Relaxed structures: Hg6SSe5

One point defect at a time was put into Hg6SSe5: Se vacancy (site 4 of 5); Hg vacancy (site 2 of 6); Se interstitial. The perfect cell has 24 atoms. Its lattice was held, and the atoms relaxed.

Hg6SSe5 (Cm), relaxed in PBEsol:
{"group": "Cm", "cell": {"a": 22.362, "b": 4.308, "c": 7.456, "beta": 109.38}, "sites": [["Hg", "2a", 0.005, 0, 0.0073], ["Hg", "2a", 0.1642, 0, 0.4882], ["Hg", "2a", 0.1642, 0.5, 0.0063], ["Hg", "2a", 0.3319, 0, 0.9974], ["Hg", "2a", 0.335, 0.5, 0.5038], ["Hg", "2a", 0.4998, 0, 0.4964], ["S", "2a", 0.1257, 0, 0.1246], ["Se", "2a", 0.1253, 0.5, 0.6267], ["Se", "2a", 0.2902, 0, 0.6218], ["Se", "2a", 0.2903, 0.5, 0.1266], ["Se", "2a", "11/24", 0, 0.1216], ["Se", "2a", 0.4598, 0.5, 0.6293]]}

A neutral Se vacancy (site 4 of 5) in Hg6SSe5 (Cm), 24-atom cell, relaxed in PBEsol:
23
Lattice="-2.4793 -4.3078 7.0317 2.4793 -4.3078 -7.0317 11.1809 -2.1539 0.0084" pbc="T T T"
Hg 13.545 -6.59 -6.772
S 4.887 -4.332 -6.014
Hg 9.007 -6.866 -3.63
Hg 1.354 -6.457 -3.475
Hg 4.484 -4.291 -3.507
Hg 1.228 -2.173 -3.463
Hg 7.507 -4.309 -2.957
Se 3.777 -6.544 -2.423
Se 11.26 -6.47 -2.388
Se 3.725 -2.067 -2.429
Hg 0.001 -4.138 0.349
Hg 3.762 -2.12 0.349
Hg 3.713 -6.53 0.364
Hg 7.237 -8.606 0.493
Se 6.273 -6.232 0.828
Se 6.314 -2.381 0.835
Se 9.917 -8.594 0.965
S 2.472 -4.31 0.956
Se 9.634 -4.319 0.987
Hg 6.495 -6.047 3.392
Hg 2.606 -4.332 3.468
Se 8.769 -6.459 4.602
Se 4.972 -4.299 4.646

A neutral Hg vacancy (site 2 of 6) in Hg6SSe5 (Cm), 24-atom cell, relaxed in PBEsol:
23
Lattice="-2.4793 -4.3078 7.0317 2.4793 -4.3078 -7.0317 11.1809 -2.1539 0.0084" pbc="T T T"
S 4.993 -4.313 -6.139
Hg 8.621 -6.337 -3.596
Hg 5.086 -4.302 -3.55
Se 3.711 -6.453 -2.634
Se 11.165 -6.488 -2.608
Se 3.714 -2.16 -2.633
Se 7.452 -4.306 -2.422
Hg 7.26 -8.609 0.109
Hg 3.763 -6.475 0.094
Hg 0.073 -4.21 0.105
Hg 3.786 -2.137 0.087
Hg 0.072 -0.096 0.1
Se 9.941 -8.616 0.835
Se 6.285 -6.286 0.824
Se 9.765 -4.308 0.769
Se 6.298 -2.317 0.832
S 2.505 -4.304 0.881
Hg 6.128 -6.592 3.42
Hg 9.952 -4.318 3.374
Hg 9.893 -8.623 3.487
Hg 2.53 -4.307 3.471
Se 8.682 -6.447 4.42
Se 5.007 -4.308 4.41

A neutral Se interstitial in Hg6SSe5 (Cm), 24-atom cell, relaxed in PBEsol:
25
Lattice="-2.4793 -4.3078 7.0317 2.4793 -4.3078 -7.0317 11.1809 -2.1539 0.0084" pbc="T T T"
Hg 2.663 -4.388 -6.875
S 5.059 -4.386 -6.189
Hg 4.911 -4.302 -3.706
Hg 8.773 -6.337 -3.47
Se 11.343 -6.37 -2.899
Se 7.363 -4.325 -2.57
Se 3.594 -6.153 -2.356
Hg 10.846 -7.091 -0.522
Hg 3.61 -2.314 -0.503
Hg 7.196 -8.852 0.011
Hg 7.717 -4.045 0.113
Hg 3.905 -6.449 0.392
Se 10.145 -4.566 0.709
Se 6.394 -6.449 0.83
Se 9.727 -8.891 0.937
Se 5.983 -2.321 0.923
S 1.785 -5.362 1.02
Se 2.135 -3.205 1.376
Hg -1.164 -2.229 3.307
Hg 6.259 -6.688 3.433
Hg -1.043 -6.118 3.49
Hg 2.822 -3.651 4.01
Se 1.502 -6.187 4.094
Se 8.688 -6.362 4.49
Se 5.223 -4.349 4.451
